Crystal record: CdSnS (P21/m)

CdSnS was built from HgSnS (P21/m) by replacing Hg by Cd.

How was it computed?
PBEsol: plane-wave DFT (our DFT code), gave the structure
mTASK: meta-GGA DFT (VASP), at the PBEsol geometry

Computing times, on virtual CPUs of a shared AMD EPYC server
Method | k-points | One run
PBEsol (our DFT code) | 7×9×6 | 51 s on 1 CPU
r2SCAN (VASP) | 7×9×6 | not given
mTASK (VASP) | 7×9×6 | not given
HISS+SOC (our DFT code) | 4×5×3 | 6.1 min on 4 CPUs
HSE06 (VASP) | 4×5×3 | not given
One run is the wall time to compute the 6-atom cell from scratch, at fixed geometry with those k-points, plus any analysis of its bands, orbitals and charges, which differs between methods.

The formation energy's elemental references include the S8 molecule. mTASK is a more strongly nonlocal form of the meta-GGA TASK, made for the gaps of low-dimensional materials. The density of states is a broadened average over interpolated bands, and can be 20% or more from the value at the Fermi level itself.

Where are the atoms?
The crystal is monoclinic, P21/m (No. 11), with a = 6.243 Å, b = 3.990 Å, c = 6.489 Å, β = 114.6°. Its sites are S 2e (0.494, 1/4, 0.232); Sn 2e (0.779, 1/4, 0.022); Cd 2e (0.106, 3/4, 0.401).

What is known of its stability?
At 0 K, PBEsol finds no imaginary vibration at the zone centre.

What does the calculation predict?
Property | Method and value
Formation energy (eV/atom) | PBEsol gives −0.203
Volume per atom (Å³) | PBEsol gives 24.50
Bulk modulus (GPa) | PBEsol gives 33
Density of states at E_F (states/eV per atom) | PBEsol gives 0.27, mTASK gives 0.21
Shear modulus (GPa) | PBEsol gives 10
Debye temperature from elasticity (K) | PBEsol gives 147
Highest phonon at Γ (cm⁻¹) | PBEsol gives 243

It has no band gap in PBEsol. The machine-learned potential SevenNet-l3i5 has no result, as it relaxes the parent to another structure.